Trigonal ZnPb2Sn2Te5 from first principles

ZnPb2Sn2Te5 was derived from MgPb2Sn2S5 (R3m; itself made from PbS by substitution) by replacing S by Te, then replacing Mg by Zn.

VASP relaxed the cell in PBEsol, with PBE PAW potentials (Zn, Sn_d, Te, Pb_d), a 450 eV cutoff, Gaussian smearing of 0.1 eV. A copy was also relaxed with the machine-learned potential SevenNet-0 and r2SCAN (VASP).

Computing times, on virtual CPUs of a shared Intel Xeon server
Method | k-points | One run
PBEsol (VASP) | 7×7×7 | 3.7 min on 2 CPUs
r2SCAN (VASP) | 7×7×7 | 2.3 min on 16 CPUs
HSE06 (VASP) | 4×4×4 | 39 min on 16 CPUs
SevenNet-0 | n/a | under 1 s on 1 CPU
One run is the wall time to compute the 10-atom cell from scratch, at fixed geometry with those k-points, plus any analysis of its bands, orbitals and charges, which differs between methods.

A machine-learned potential finds that this structure, once disturbed, distorts and gains at least 41 meV per atom. Spin-orbit coupling is left out of the properties listed below, though the crystal holds Pb and Te. The density of states is a broadened average over interpolated bands, and can be 20% or more from the value at the Fermi level itself. A review of the runs doubts the volume per atom, band gap and formation energy from r2SCAN (VASP), as this method may have relaxed the cell to another structure than the given one.

The crystal is trigonal, R3m (No. 160, hexagonal axes), with a = 4.396 Å, c = 54.090 Å. Its sites are Zn 3a (0, 0, 0.1999); Te 3a (0, 0, 0.2982), 3a (0, 0, 0.8923), 3a (0, 0, 0.5049), 3a (0, 0, 0.1041), 3a (0, 0, 0.6988); Sn 3a (0, 0, 0.9988), 3a (0, 0, 0.8048); Pb 3a (0, 0, 0.5961), 3a (0, 0, 0.4021).

Property | PBEsol | SevenNet-0 | r2SCAN
Band gap (eV) | 0.00 | n/a | 0.26
Formation energy (eV/atom) | −0.275 | −0.339 | −0.340
Volume per atom (Å³) | 30.18 | 32.04 | 33.02
Density of states at E_F (states/eV per atom) | 0.13 | n/a | n/a

It has no band gap in PBEsol.

At 0 K, SevenNet-0 finds it unstable, with imaginary vibration at the zone centre (down to 35i cm⁻¹).